Magnetic moments of KVRe2O8 (P-3m1)

The starting structure is that of RbFeMo2O8 (P-3m1), with Fe replaced by V, Mo replaced by Re, and Rb replaced by K.

Method
VASP relaxed the atoms and the lattice in PBE+U, with PBE PAW potentials (O, K_sv, V_pv, Re), a 520 eV cutoff, Gaussian smearing of 0.05 eV, U = 3.25 eV on V d and 5×5×3 k-points along the computed cell's own vectors. r2SCAN was run once at that geometry, with no U, from the same starting spins. The spins are collinear and spin–orbit coupling is left out, so no moment has an orbital part. An atom's moment is the part within a sphere round it, so the atoms' moments needn't add up to the cell's. In a test, such moments on V to Ni lay typically 0.2 to 0.4 μB from measured ordered moments. In a test, a search of spin orders like the one below ended with antiparallel spins for three in four known antiferromagnets, and with parallel ones for seven in eight ferromagnets.

Computing times, on virtual CPUs of a shared Intel Xeon server
Method | k-points | Work | Runs | Total CPU time
PBE+U (VASP) | 5×5×3 | 1 cell of 12 atoms, relaxed | 8 | 5.4 h
r2SCAN (VASP) | 5×5×3 | 1 cell of 12 atoms, fixed geometry | 1 | 11 min
A total includes any relaxation, mostly from another method's geometry, and further runs for band edges, spin states, other properties or references, whose cells and meshes can differ.

In a metal, r2SCAN tends to overstate moments. The PBE+U formation energy is against the pure elements, each relaxed by the same method but with no U on V. It includes the fitted corrections of Wang et al. (2021) that the Materials Project uses: −0.687 eV for each O and −1.700 eV for each V. In a test on known compounds, such values lay typically 0.05 eV per atom from measured enthalpies, and over 0.18 in one case of ten. It doesn't show whether the crystal is stable against other compounds.

Structure
The crystal is trigonal (P-3m1). Its 12-atom cell in fractional coordinates:
a, b, c = 5.844, 5.844, 7.331 Å; α, β, γ = 90°, 90°, 120°
O 0.8337 0.1663 0.8318
O 0.8337 0.6675 0.8318
O 0.3325 0.1663 0.8318
O 0.6675 0.8337 0.1682
O 0.3333 0.6667 0.4879
O 0.6667 0.3333 0.5121
O 0.1663 0.3325 0.1682
O 0.1663 0.8337 0.1682
K 0 0 0.5
V 0 0 0
Re 0.3333 0.6667 0.2472
Re 0.6667 0.3333 0.7528

Spin moments in μB, in the same order of atoms:
PBE+U: −0.03 −0.03 −0.03 −0.03 0.00 0.00 −0.03 −0.03 0.00 2.42 −0.19 −0.19
r2SCAN: 0.02 0.02 0.02 0.02 0.06 0.06 0.02 0.02 0.00 2.31 0.50 0.50

Results
Property | Method and value
Net spin moment of the 12-atom cell | PBE+U gives 2.00 μB, r2SCAN gives 3.85 μB
Formation energy | PBE+U gives −2.174 eV/atom
Volume | PBE+U gives 18.07 Å³ per atom

In PBE+U the state given has parallel spins, and no gap or one of under 0.1 eV. Its spins started with sizes of 3 μB on V and 1 μB on Re. The crystal was first relaxed from a start with parallel spins, and two other patterns of signs were then tried at that geometry. The first state is the one given. The nearest other had antiparallel spins that cancel, and lay 3 meV per atom of V above it. So small a difference leaves the true order open. The relaxation kept the symmetry of the atoms and their starting spins. Any distortions of under 0.02 Å were then averaged out. r2SCAN reached another spin state than PBE+U did.